Relaxed structures: Zr2Pt3S5Se5

One point defect at a time was put into Zr2Pt3S5Se5: Se vacancy (site 5 of 5); Zr vacancy (next to 6 S); Se interstitial. The perfect cell has 45 atoms. Its lattice was held, and the atoms relaxed.

Zr2Pt3S5Se5 (P3m1), relaxed in rVV10:
{"group": "P3m1", "cell": {"a": 3.733, "c": 27.738}, "sites": [["Pt", "1a", 0, 0, 0.2021], ["Pt", "1a", 0, 0, 0.3962], ["Pt", "1a", 0, 0, 0.7961], ["S", "1b", "1/3", "2/3", 0.1582], ["S", "1b", "1/3", "2/3", 0.5482], ["S", "1b", "1/3", "2/3", 0.7524], ["S", "1b", "1/3", "2/3", 0.9476], ["S", "1c", "2/3", "1/3", 0.6527], ["Se", "1b", "1/3", "2/3", 0.3473], ["Se", "1c", "2/3", "1/3", 0.059], ["Se", "1c", "2/3", "1/3", 0.2503], ["Se", "1c", "2/3", "1/3", 0.4456], ["Se", "1c", "2/3", "1/3", 0.8443], ["Zr", "1a", 0, 0, 0.6009], ["Zr", "1a", 0, 0, 0.9991]]}

Zr2Pt3S5Se5 (P3m1), relaxed in r2SCAN+rVV10:
{"group": "P3m1", "cell": {"a": 3.67, "c": 28.038}, "sites": [["Pt", "1a", 0, 0, 0.2037], ["Pt", "1a", 0, 0, 0.6034], ["Pt", "1a", 0, 0, 0.7985], ["S", "1b", "1/3", "2/3", 0.0519], ["S", "1b", "1/3", "2/3", 0.246], ["S", "1b", "1/3", "2/3", 0.4506], ["S", "1b", "1/3", "2/3", 0.841], ["S", "1c", "2/3", "1/3", 0.3474], ["Se", "1b", "1/3", "2/3", 0.6507], ["Se", "1c", "2/3", "1/3", 0.157], ["Se", "1c", "2/3", "1/3", 0.5558], ["Se", "1c", "2/3", "1/3", 0.7519], ["Se", "1c", "2/3", "1/3", 0.9424], ["Zr", "1a", 0, 0, 0.0009], ["Zr", "1a", 0, 0, 0.3988]]}

A neutral Se vacancy (site 5 of 5) in Zr2Pt3S5Se5 (P3m1), 45-atom cell, relaxed in r2SCAN+D3(BJ):
{"group": "P31m", "cell": {"a": 6.353, "c": 27.93}, "sites": [["Pt", "3c", 0, 0.3333, 0.6034], ["Pt", "3c", 0, 0.3334, 0.2039], ["Pt", "3c", 0, 0.3336, 0.7979], ["S", "1a", 0, 0, 0.3475], ["S", "2b", "1/3", "2/3", 0.3475], ["S", "3c", 0, 0.6667, 0.4511], ["S", "3c", 0, 0.6668, 0.2464], ["S", "3c", 0, 0.6684, 0.8407], ["S", "3c", 0, 0.6995, 0.0511], ["Se", "1a", 0, 0, 0.1573], ["Se", "1a", 0, 0, 0.5557], ["Se", "1a", 0, 0, 0.7515], ["Se", "2b", "1/3", "2/3", 0.157], ["Se", "2b", "1/3", "2/3", 0.5556], ["Se", "2b", "1/3", "2/3", 0.7511], ["Se", "2b", "1/3", "2/3", 0.9402], ["Se", "3c", 0, 0.6667, 0.6508], ["Zr", "3c", 0, 0.3333, 0.3991], ["Zr", "3c", 0, 0.3833, 0.0036]]}

A neutral Se vacancy (site 5 of 5) in Zr2Pt3S5Se5 (P3m1), 45-atom cell, relaxed in rVV10:
{"group": "P31m", "cell": {"a": 6.465, "c": 27.738}, "sites": [["Pt", "3c", 0, 0.6663, 0.2021], ["Pt", "3c", 0, 0.6666, 0.7958], ["Pt", "3c", 0, 0.6666, 0.3965], ["S", "1a", 0, 0, 0.6529], ["S", "2b", "1/3", "2/3", 0.6529], ["S", "3c", 0, 0.2991, 0.9489], ["S", "3c", 0, 0.3312, 0.158], ["S", "3c", 0, 0.3332, 0.7522], ["S", "3c", 0, 0.3333, 0.5482], ["Se", "1a", 0, 0, 0.25], ["Se", "1a", 0, 0, 0.4458], ["Se", "1a", 0, 0, 0.8438], ["Se", "2b", "1/3", "2/3", 0.0612], ["Se", "2b", "1/3", "2/3", 0.2504], ["Se", "2b", "1/3", "2/3", 0.4459], ["Se", "2b", "1/3", "2/3", 0.8441], ["Se", "3c", 0, 0.3332, 0.3475], ["Zr", "3c", 0, 0.6149, 0.9965], ["Zr", "3c", 0, 0.6667, 0.6009]]}

A neutral Se vacancy (site 5 of 5) in Zr2Pt3S5Se5 (P3m1), 45-atom cell, relaxed in r2SCAN+rVV10:
{"group": "P31m", "cell": {"a": 6.357, "c": 28.038}, "sites": [["Pt", "3c", 0, 0.3333, 0.6033], ["Pt", "3c", 0, 0.3334, 0.2039], ["Pt", "3c", 0, 0.3336, 0.798], ["S", "1a", 0, 0, 0.3475], ["S", "2b", "1/3", "2/3", 0.3475], ["S", "3c", 0, 0.6667, 0.4509], ["S", "3c", 0, 0.6668, 0.2462], ["S", "3c", 0, 0.6685, 0.8407], ["S", "3c", 0, 0.698, 0.0513], ["Se", "1a", 0, 0, 0.1574], ["Se", "1a", 0, 0, 0.5557], ["Se", "1a", 0, 0, 0.7517], ["Se", "2b", "1/3", "2/3", 0.1571], ["Se", "2b", "1/3", "2/3", 0.5557], ["Se", "2b", "1/3", "2/3", 0.7513], ["Se", "2b", "1/3", "2/3", 0.9405], ["Se", "3c", 0, 0.6668, 0.6506], ["Zr", "3c", 0, 0.3333, 0.3989], ["Zr", "3c", 0, 0.3821, 0.0037]]}

A neutral Zr vacancy (next to 6 S) in Zr2Pt3S5Se5 (P3m1), 45-atom cell, relaxed in r2SCAN+D3(BJ):
{"group": "P31m", "cell": {"a": 6.353, "c": 27.93}, "sites": [["Pt", "1a", 0, 0, 0.2206], ["Pt", "1a", 0, 0, 0.5844], ["Pt", "1a", 0, 0, 0.7865], ["Pt", "2b", "1/3", "2/3", 0.2206], ["Pt", "2b", "1/3", "2/3", 0.5853], ["Pt", "2b", "1/3", "2/3", 0.7865], ["S", "3c", 0, 0.3331, 0.8294], ["S", "3c", 0, 0.3333, 0.0532], ["S", "3c", 0, 0.3335, 0.263], ["S", "3c", 0, 0.3818, 0.4678], ["S", "3c", 0, 0.6818, 0.3639], ["Se", "3c", 0, 0.3319, 0.6329], ["Se", "3c", 0, 0.6574, 0.5364], ["Se", "3c", 0, 0.6664, 0.7396], ["Se", "3c", 0, 0.6666, 0.1732], ["Se", "3c", 0, 0.6667, 0.9431], ["Zr", "1a", 0, 0, 0.0021], ["Zr", "2b", "1/3", "2/3", 0.0021], ["Zr", "2b", "1/3", "2/3", 0.4053]]}

A neutral Zr vacancy (next to 6 S) in Zr2Pt3S5Se5 (P3m1), 45-atom cell, relaxed in rVV10:
{"group": "P31m", "cell": {"a": 6.465, "c": 27.738}, "sites": [["Pt", "1a", 0, 0, 0.211], ["Pt", "1a", 0, 0, 0.4108], ["Pt", "1a", 0, 0, 0.7816], ["Pt", "2b", "1/3", "2/3", 0.211], ["Pt", "2b", "1/3", "2/3", 0.4103], ["Pt", "2b", "1/3", "2/3", 0.7816], ["S", "3c", 0, 0.3278, 0.6431], ["S", "3c", 0, 0.6354, 0.538], ["S", "3c", 0, 0.6663, 0.738], ["S", "3c", 0, 0.6666, 0.9458], ["S", "3c", 0, 0.6667, 0.1668], ["Se", "3c", 0, 0.3333, 0.0576], ["Se", "3c", 0, 0.3334, 0.2595], ["Se", "3c", 0, 0.3335, 0.8306], ["Se", "3c", 0, 0.3375, 0.4606], ["Se", "3c", 0, 0.6666, 0.361], ["Zr", "1a", 0, 0, 0.9972], ["Zr", "2b", "1/3", "2/3", 0.5975], ["Zr", "2b", "1/3", "2/3", 0.9973]]}

A neutral Zr vacancy (next to 6 S) in Zr2Pt3S5Se5 (P3m1), 45-atom cell, relaxed in r2SCAN+rVV10:
{"group": "P31m", "cell": {"a": 6.357, "c": 28.038}, "sites": [["Pt", "1a", 0, 0, 0.2225], ["Pt", "1a", 0, 0, 0.5845], ["Pt", "1a", 0, 0, 0.7859], ["Pt", "2b", "1/3", "2/3", 0.2224], ["Pt", "2b", "1/3", "2/3", 0.585], ["Pt", "2b", "1/3", "2/3", 0.7858], ["S", "3c", 0, 0.3332, 0.8287], ["S", "3c", 0, 0.3333, 0.0535], ["S", "3c", 0, 0.3336, 0.2647], ["S", "3c", 0, 0.3752, 0.4655], ["S", "3c", 0, 0.6805, 0.362], ["Se", "3c", 0, 0.3328, 0.6325], ["Se", "3c", 0, 0.6604, 0.5367], ["Se", "3c", 0, 0.6666, 0.7391], ["Se", "3c", 0, 0.6667, 0.1752], ["Se", "3c", 0, 0.6667, 0.9437], ["Zr", "1a", 0, 0, 0.0025], ["Zr", "2b", "1/3", "2/3", 0.0025], ["Zr", "2b", "1/3", "2/3", 0.4045]]}

A neutral Se interstitial in Zr2Pt3S5Se5 (P3m1), 45-atom cell, relaxed in r2SCAN+D3(BJ):
46
Lattice="5.5022 -3.1767 0 0 -6.3534 0 0 0 -27.9304" pbc="T T T"
Zr 3.297 -6.636 -27.927
S 5.349 -7.486 -26.798
S 3.579 -4.425 -26.831
S 2.344 -2.109 -26.298
Se 1.195 -6.591 -26.18
Se 3.889 -8.248 -23.328
Se 2.058 -5.058 -23.323
Se 0.202 -1.911 -23.33
Pt 0.217 -6.134 -22.028
Pt 3.883 -6.133 -22.012
Pt 2.049 -2.952 -22.018
S 2.041 -7.191 -20.838
S 0.214 -4.023 -20.844
S 3.881 -4.012 -20.844
S 3.756 -8.359 -18.119
S 1.922 -5.182 -18.119
S 0.088 -2.006 -18.12
Zr 0.086 -6.243 -16.687
Zr 3.754 -6.243 -16.687
Zr 1.92 -3.066 -16.688
S 1.918 -7.305 -15.239
S 0.084 -4.128 -15.239
S 3.752 -4.128 -15.239
Se 1.792 -5.302 -12.423
Se 5.46 -5.302 -12.423
Se 3.626 -2.126 -12.423
Pt 3.624 -6.363 -11.093
Pt 1.79 -3.187 -11.093
Pt 5.458 -3.186 -11.093
Se 5.456 -7.424 -9.777
Se 3.622 -4.248 -9.777
Se 1.788 -1.071 -9.776
Se 1.727 -5.366 -7.135
Se 5.396 -5.366 -7.135
Se 3.562 -2.191 -7.135
Pt 3.56 -6.428 -5.839
Pt 1.726 -3.252 -5.839
Pt 5.393 -3.251 -5.839
S 5.393 -7.488 -4.651
S 3.558 -4.313 -4.651
S 1.724 -1.135 -4.652
Se 1.698 -5.561 -1.908
Se 5.258 -5.503 -1.861
Se 3.399 -2.185 -1.934
Zr 5.17 -3.332 -0.464
Zr 1.59 -3.45 -0.41

A neutral Se interstitial in Zr2Pt3S5Se5 (P3m1), 45-atom cell, relaxed in rVV10:
46
Lattice="5.5992 -3.2327 0 0 -6.4654 0 0 0 -27.7375" pbc="T T T"
Zr 3.376 -6.746 -27.73
S 5.463 -7.6 -26.597
S 3.67 -4.502 -26.634
S 2.414 -2.133 -26.096
Se 1.236 -6.695 -25.967
Se 3.945 -8.394 -23.187
Se 2.08 -5.143 -23.182
Se 0.186 -1.946 -23.193
Pt 0.206 -6.242 -21.859
Pt 3.936 -6.242 -21.841
Pt 2.07 -3.002 -21.848
S 0.202 -4.095 -20.654
S 3.933 -4.082 -20.653
S 2.061 -7.318 -20.645
S 3.803 -8.516 -17.998
S 1.936 -5.284 -17.998
S 0.07 -2.051 -17.999
Zr 0.068 -6.363 -16.565
Zr 3.801 -6.363 -16.565
Zr 1.935 -3.131 -16.566
S 1.931 -7.445 -15.107
S 0.065 -4.212 -15.108
S 3.798 -4.212 -15.108
Se 1.822 -5.399 -12.391
Se 5.556 -5.399 -12.391
Se 3.689 -2.167 -12.391
Pt 3.687 -6.48 -11.03
Pt 1.82 -3.247 -11.03
Pt 5.553 -3.247 -11.03
Se 5.551 -7.559 -9.681
Se 3.685 -4.327 -9.681
Se 1.819 -1.094 -9.68
Se 1.766 -5.458 -7.132
Se 5.502 -5.458 -7.132
Se 3.635 -2.227 -7.132
Pt 3.632 -6.539 -5.806
Pt 1.765 -3.307 -5.804
Pt 5.497 -3.305 -5.803
S 5.496 -7.617 -4.591
S 3.629 -4.388 -4.591
S 1.764 -1.153 -4.593
Se 3.483 -2.213 -1.955
Se 1.752 -5.647 -1.927
Se 5.391 -5.582 -1.886
Zr 5.278 -3.382 -0.469
Zr 1.639 -3.507 -0.407

A neutral Se interstitial in Zr2Pt3S5Se5 (P3m1), 45-atom cell, relaxed in r2SCAN+rVV10:
46
Lattice="5.5051 -3.1783 0 0 -6.3567 0 0 0 -28.0378" pbc="T T T"
Zr 3.293 -6.639 -28.034
S 5.347 -7.489 -26.904
S 3.576 -4.427 -26.938
S 2.341 -2.111 -26.4
Se 1.189 -6.593 -26.283
Se 3.894 -8.253 -23.414
Se 2.063 -5.062 -23.409
Se 0.206 -1.913 -23.415
Pt 0.221 -6.138 -22.112
Pt 3.889 -6.138 -22.096
Pt 2.055 -2.955 -22.102
S 2.046 -7.196 -20.92
S 0.218 -4.027 -20.927
S 3.888 -4.015 -20.926
S 3.763 -8.362 -18.19
S 1.928 -5.184 -18.19
S 0.092 -2.006 -18.191
Zr 0.091 -6.245 -16.755
Zr 3.761 -6.245 -16.755
Zr 1.926 -3.067 -16.755
S 1.923 -7.307 -15.304
S 0.088 -4.129 -15.304
S 3.758 -4.129 -15.304
Se 1.793 -5.305 -12.47
Se 5.463 -5.305 -12.47
Se 3.628 -2.127 -12.47
Pt 3.626 -6.366 -11.139
Pt 1.791 -3.188 -11.139
Pt 5.461 -3.188 -11.139
Se 5.459 -7.428 -9.821
Se 3.624 -4.25 -9.821
Se 1.789 -1.071 -9.82
Se 1.725 -5.37 -7.154
Se 5.396 -5.37 -7.154
Se 3.561 -2.193 -7.154
Pt 3.558 -6.432 -5.856
Pt 1.723 -3.255 -5.857
Pt 5.392 -3.253 -5.856
S 5.392 -7.493 -4.666
S 3.556 -4.316 -4.666
S 1.721 -1.137 -4.668
Se 1.694 -5.562 -1.911
Se 5.256 -5.505 -1.864
Se 3.396 -2.185 -1.937
Zr 5.169 -3.333 -0.464
Zr 1.587 -3.45 -0.409
